Relaxed structures: CdZnS2

Films of CdZnS2 with (11-20) faces were cut to different thicknesses. Each has the bulk's composition, and bare surfaces. Indices refer to the conventional cell of the ordered crystal (R3m). The in-plane lattice was held at the bulk's, and all atoms relaxed.

The (11-20) surface of CdZnS2 (R3m), 4.0 Å film, relaxed in PBE (GPAW):
8
Lattice="6.9988 -0.0013 0 -2.2897 6.5465 0 0 0 15.0052" pbc="T T F"
S 3.79 2.405 6.233
S -1.049 5.542 6.486
Zn 5.66 3.356 7.142
Cd 3.34 0.151 7.173
Cd 2.195 3.424 7.832
Zn 6.805 0.083 7.864
S 0.096 2.269 8.519
S 2.645 5.678 8.772

The (11-20) surface of CdZnS2 (R3m), 6.0 Å film, relaxed in PBE (GPAW):
12
Lattice="6.9988 -0.0013 0 -2.2897 6.5465 0 0 0 17.0104" pbc="T T F"
S 3.661 2.52 6.283
S -1.186 5.626 6.487
Cd 3.328 0.125 6.772
Zn 5.656 3.388 6.955
S 0.053 2.313 8.505
Cd 2.515 3.16 8.505
S 2.593 5.7 8.505
Zn -2.149 6.417 8.505
Zn 5.656 3.388 10.055
Cd 3.328 0.125 10.239
S -1.186 5.626 10.523
S 3.661 2.52 10.728

The (11-20) surface of CdZnS2 (R3m), 8.0 Å film, relaxed in PBE (GPAW):
16
Lattice="6.9988 -0.0013 0 -2.2897 6.5465 0 0 0 19.0155" pbc="T T F"
S 3.692 2.506 6.187
S -1.189 5.63 6.529
Cd 3.302 0.169 6.894
Zn 5.614 3.397 7.038
Cd 2.423 3.216 8.258
Zn -2.214 6.471 8.444
S 0.017 2.342 8.546
S 2.548 5.725 8.6
S 3.693 2.451 10.415
S -1.128 5.615 10.469
Zn -1.069 3.198 10.572
Cd 1.278 6.489 10.757
Zn 6.758 0.123 11.978
Cd 2.158 3.442 12.121
S -0.045 2.357 12.486
S 2.547 5.779 12.829
